Crystal record: ZnTaN2 (P-6m2)

ZnTaN2 was modelled from MnTaN2 (P-6m2; itself made from WC by substitution) by replacing Mn by Zn.

How was it computed?
PBE: plane-wave DFT (VASP), gave the structure
PET-OMat-S: machine-learned potential, relaxed for itself
WC: plane-wave DFT with the Wu-Cohen GGA (GPAW), relaxed for itself

Computing times, on virtual CPUs of a shared server
Method | k-points | One run
PBE (VASP) | 14×14×6 | not given
WC (GPAW) | 14×14×6 | 1.8 min on 2 CPUs
r2SCAN (Quantum ESPRESSO) | 14×14×6 | not given
PET-OMat-S | n/a | under 1 s on 1 CPU
One run is the wall time to compute the 4-atom cell from scratch, at fixed geometry with those k-points, plus any analysis of its bands, orbitals and charges, which differs between methods.

A machine-learned potential finds that this structure, once disturbed, distorts and gains at least 77 meV per atom. The density of states is a broadened average over interpolated bands, and can be 20% or more from the value at the Fermi level itself. The Fermi velocity is from interpolated bands, which at times puts it 10 to 20% too low.

Where are the atoms?
data_ZnTaN2
_symmetry_space_group_name_H-M 'P-6m2'
_symmetry_Int_Tables_number 187
_cell_length_a 3.012
_cell_length_b 3.012
_cell_length_c 5.545
_cell_angle_alpha 90
_cell_angle_beta 90
_cell_angle_gamma 120
loop_
_atom_site_label
_atom_site_fract_x
_atom_site_fract_y
_atom_site_fract_z
N1 0.6667 0.3333 0.2332
Zn1 0 0 0.5
Ta1 0 0 0

What does the calculation predict?
Property | Method and value
Formation energy (eV/atom) | PBE gives −0.403, PET-OMat-S gives −0.488
Volume per atom (Å³) | PBE gives 10.89, PET-OMat-S gives 10.75, WC gives 10.52
Density of states at E_F (states/eV per atom) | PBE gives 0.45, WC gives 0.44
Mean Fermi velocity (10⁵ m/s) | PBE gives 3.4, WC gives 3.5

It has no band gap in PBE, and the states at the Fermi level are mainly Ta d and N p. Local-orbital PBE in the program SIESTA disagrees on the formation energy, giving −0.630 eV/atom.

What is known of its stability?
At 0 K, PET-OMat-S finds it unstable against strain.